Hexagonal WVSi2 from first principles

WVSi2 was derived from WMoSi2 (P-6m2; itself made from MoC by substitution) by replacing Mo by V.

We optimised the atoms and lattice with plane-wave r2SCAN in our DFT code, keeping the symmetry. For comparison we relaxed it with PBEsol (our DFT code).

Computing times, on virtual CPUs of a shared AMD EPYC server
Method | k-points | One run
r2SCAN (our DFT code) | 14×14×5 | 22 s on 1 CPU
PBEsol (our DFT code) | 14×14×5 | 17 s on 1 CPU
SCAN (GPAW) | 14×14×5 | not given
HSE06 (our DFT code) | 11×11×4 | 39 s on 2 CPUs
RPA@r2SCAN (VASP) | n/a | not given
PBEsol+DMFT (w2dynamics) | 24×24×8 | not given
One run is the wall time to compute the 4-atom cell from scratch, at fixed geometry with those k-points, plus any analysis of its bands, orbitals and charges, which differs between methods. The RPA's time for a cell covers about twenty starts of its program, on the primitive cell and several k-meshes, which count as one run. DMFT's k-points and times are for primitive cells, which can have fewer atoms, and one run covers its bands and all the iterations of its loop.

The plasma energy is the unscreened one, from the bands' slopes on the Fermi surface, which was sampled on a fine grid of its own, and not on the k-mesh. It is not the plasmon's energy, which is shifted by transitions between bands. Among metals that have been measured, Drude fits to optical data mostly come within 10% of such values for simple and noble metals. They are up to about 40% lower for transition metals and their compounds, and lower still for strongly correlated ones. The mean over directions is a root mean square. Spin-orbit coupling can matter with W: in tests on metals with 5d elements, it lowered the plasma energy by 5% typically and 17% at most. The resistivity is only the part that phonons cause in a perfect, ordered crystal, by the Boltzmann equation with harmonic phonons and no thermal expansion. ABINIT's is scaled to our DFT code's PBEsol plasma energy. In tests, half of 74 compounds measured 1.1 to 2 times r2SCAN's value, or 1.2 to 2.1 times PBEsol's, in part from their defects. A quarter measured more, carbides often several times as much, and a few about a third less than was computed. Spin-orbit coupling is left out, and can matter with W: in tests with Ta, W, Re, Ir and Pt, leaving it out put the resistivity 4 to 36% low. The mean over directions is the inverse of the mean conductivity, and is near a polycrystal's value.

Property | Method and value
Formation energy (eV/atom) | r2SCAN gives −0.133, PBEsol gives −0.244
Volume per atom (Å³) | r2SCAN gives 14.02, PBEsol gives 13.81
Resistivity from phonons at 300 K (mean over directions), in μΩ cm | PBEsol gives 20.2
Drude plasma energy (mean over directions), in eV | r2SCAN gives 4.32, PBEsol gives 4.64

It has no band gap in r2SCAN, and the states at the Fermi level are mainly V d and W d. It has none in HSE06 either. Dynamical mean-field theory (PBEsol+DMFT in w2dynamics; U = 4.9 eV and J = 0.64 eV on V d) describes the paramagnet at 600 K. Such results depend on U and J. The paramagnet is a Fermi liquid. It has a mass enhancement of 1.2 and no large unscreened d moment.

At 0 K, PBEsol finds no imaginary vibration in a supercell of 200 atoms. The RPA's numerical error is about 5 meV per atom in a crystal with a clear gap and 15 in one without, or at times three times that, so it doesn't resolve smaller differences. In RPA@r2SCAN (VASP), at the r2SCAN geometry, this crystal's formation energy from the elements is −0.121 eV/atom.

The crystal is hexagonal (P-6m2). Its primitive cell in JSON:
{"lattice_angstrom": [[2.9678, 0.0, 0.0], [-1.4839, 2.5702, 0.0], [0.0, 0.0, 7.3503]], "species": ["Si", "Si", "V", "W"], "fractional": [[0.3333, 0.6667, 0.2562], [0.3333, 0.6667, 0.7438], [0.0, 0.0, 0.5], [0.0, 0.0, 0.0]]}